Relaxed structures: Ca2TiVO6

In Ca2TiVO6, every Ti atom was replaced by Zr, Sn or Hf. Each began in the structure of Ca2TiVO6, and the atoms and the lattice relaxed within its symmetry.

Ca2HfVO6 (P4/mmm), held on the lattice of Ca2TiVO6, spin-polarized, relaxed in PBEsol:
{"group": "P4/mmm", "cell": {"a": 3.796, "c": 7.614}, "sites": [["Ca", "2g", 0, 0, 0.2681], ["Hf", "1c", 0.5, 0.5, 0], ["O", "2e", 0, 0.5, 0.5], ["O", "2f", 0, 0.5, 0], ["O", "2h", 0.5, 0.5, 0.2628], ["V", "1d", 0.5, 0.5, 0.5]]}
